Relaxed structures: MnAgIn2Te4

In MnAgIn2Te4, one In atom in 8 was replaced by Ge, Cd or Hg. All runs used one cell of 32 atoms, in which the atoms and the lattice relaxed.

Ge substituting for In in MnAgIn2Te4 (I-42m), 1 in 8, spin-polarized, relaxed in PBEsol:
{"group": "I-4", "cell": {"a": 9.164, "c": 25.045}, "sites": [["Ag", "8g", 0.2492, 0.2508, 0.3751], ["Ge", "2a", 0, 0, 0], ["In", "2b", 0, 0, 0.5], ["In", "2c", 0, 0.5, 0.25], ["In", "2d", 0, 0.5, 0.75], ["In", "4e", 0, 0, 0.2493], ["In", "4f", 0, 0.5, 0.0014], ["Mn", "8g", 0.2493, 0.2502, 0.1241], ["Te", "8g", 0.0069, 0.2498, 0.0678], ["Te", "8g", 0.007, 0.2517, 0.5681], ["Te", "8g", 0.0078, 0.7505, 0.819], ["Te", "8g", 0.0082, 0.7519, 0.3181]]}

Cd substituting for In in MnAgIn2Te4 (I-42m), 1 in 8, spin-polarized, relaxed in PBEsol:
{"group": "I-4", "cell": {"a": 9.121, "c": 25.205}, "sites": [["Ag", "8g", 0.2485, 0.251, 0.3753], ["Cd", "2a", 0, 0, 0], ["In", "2b", 0, 0, 0.5], ["In", "2c", 0, 0.5, 0.25], ["In", "2d", 0, 0.5, 0.75], ["In", "4e", 0, 0, 0.2487], ["In", "4f", 0, 0.5, 0.002], ["Mn", "8g", 0.249, 0.749, 0.3759], ["Te", "8g", 0.0061, 0.2472, 0.067], ["Te", "8g", 0.007, 0.2524, 0.5678], ["Te", "8g", 0.0077, 0.7527, 0.3179], ["Te", "8g", 0.0078, 0.7501, 0.8191]]}

Hg substituting for In in MnAgIn2Te4 (I-42m), 1 in 8, spin-polarized, relaxed in PBEsol:
{"group": "I-4", "cell": {"a": 9.126, "c": 25.179}, "sites": [["Ag", "8g", 0.2483, 0.2506, 0.3752], ["Hg", "2a", 0, 0, 0], ["In", "2b", 0, 0, 0.5], ["In", "2c", 0, 0.5, 0.25], ["In", "2d", 0, 0.5, 0.75], ["In", "4e", 0, 0, 0.2488], ["In", "4f", 0, 0.5, 0.0025], ["Mn", "8g", 0.2492, 0.7496, 0.376], ["Te", "8g", 0.0062, 0.2479, 0.0676], ["Te", "8g", 0.0067, 0.2527, 0.5675], ["Te", "8g", 0.0077, 0.7497, 0.8191], ["Te", "8g", 0.0081, 0.7526, 0.318]]}
